Computed properties of Mg5NiIn (P4/mmm)

Mg5NiIn was derived from Mg5PdIn (P4/mmm) by replacing Pd by Ni.

Method
The geometry is from r2SCAN (VASP, 500 eV cutoff) under symmetry constraints. Values from the hybrid HSE06 (VASP), PBEsol (VASP) and the machine-learned potential MACE-MPA-0 follow a separate relaxation.

Computing times, on virtual CPUs of a shared Intel Xeon server
Method | k-points | One run
r2SCAN (VASP) | 9×9×6 | 3.6 min on 2 CPUs
PBEsol (VASP) | 9×9×6 | 91 s on 1 CPU
rSCAN (VASP) | 9×9×6 | 3.3 min on 4 CPUs
HSE06 (VASP) | 8×8×6 | 8.3 min on 16 CPUs
MACE-MPA-0 | n/a | under 1 s on 1 CPU
One run is the wall time to compute the 7-atom cell from scratch, at fixed geometry with those k-points, plus any analysis of its bands, orbitals and charges, which differs between methods. HSE06 (VASP) takes its exact exchange from every second k-point along each axis.

A machine-learned potential finds that this structure, once disturbed, distorts and gains at least 7 meV per atom. r2SCAN: This metal's shear constants change too much with the k-mesh or smearing to give. The properties listed below are for a state with no moment on Ni. HSE06 tends to make a metal's bands too wide and its moments too large, so a GGA is often nearer to measurement. The density of states is a broadened average over interpolated bands, and can be 20% or more from the value at the Fermi level itself.

Structure
The crystal is tetragonal (P4/mmm). Its primitive cell in fractional coordinates:
a, b, c = 4.473, 4.473, 7.091 Å; α, β, γ = 90°, 90°, 90°
Mg 0 0 0
Mg 0 0.5 0.2997
Mg 0 0.5 0.7003
Mg 0.5 0 0.2997
Mg 0.5 0 0.7003
Ni 0 0 0.5
In 0.5 0.5 0

Stability
At 0 K, PBEsol finds no imaginary vibration at the zone centre.

Properties
Property | r2SCAN | HSE06 | PBEsol | MACE-MPA-0
Formation energy (eV/atom) | −0.090 | −0.111 | −0.085 | −0.083
Volume per atom (Å³) | 20.26 | 20.51 | 20.18 | 21.11
Bulk modulus (GPa) | 53 | n/a | 51 | 43
Density of states at E_F (states/eV per atom) | 0.38 | 0.30 | 0.40 | n/a
Shear modulus (GPa) | n/a | n/a | 30 | 23
Debye temperature from elasticity (K) | n/a | n/a | 360 | 313
Highest phonon at Γ (cm⁻¹) | n/a | n/a | 281 | 259

It has no band gap in r2SCAN. It has none in HSE06 either. GAM in the program VASP disagrees on the formation energy, giving 0.108 eV/atom.